Relaxed structures: KNdW2O8

One point defect at a time was put into KNdW2O8: O vacancy (site 2 of 5); O vacancy (site 4 of 5); W vacancy (6-fold site). The perfect cell has 24 atoms. Its lattice was held, and the atoms relaxed.

A neutral O vacancy (site 4 of 5) in KNdW2O8 (C2/m), 24-atom cell, spin-polarized, relaxed in PBEsol:
23
Lattice="5.0881 -5.3445 0.0276 5.0881 5.3445 0.0276 -4.4331 0 6.0299" pbc="T T T"
Nd 5.053 3.227 0.068
W 2.805 -0.042 0.333
O 6.31 1.088 0.536
O 8.955 -0.031 0.759
O 1.667 1.426 1.538
O 1.705 -1.365 1.597
O 3.727 0.021 2.072
O 4.011 -2.814 2.197
O 3.952 2.856 2.176
K 6.146 0.027 2.959
W 2.798 1.765 2.983
W 2.881 -1.746 3.063
K -0.401 -0.023 3.205
O 2.027 0.045 3.936
O 1.743 2.828 3.942
O 1.775 -2.802 3.975
O 4.143 1.376 4.415
O 4.043 -1.308 4.522
O -3.198 -0.066 5.396
O -0.682 -1.373 5.647
W 3.12 0.248 5.62
O -0.826 1.366 5.622
Nd 0.639 -3.325 6.048
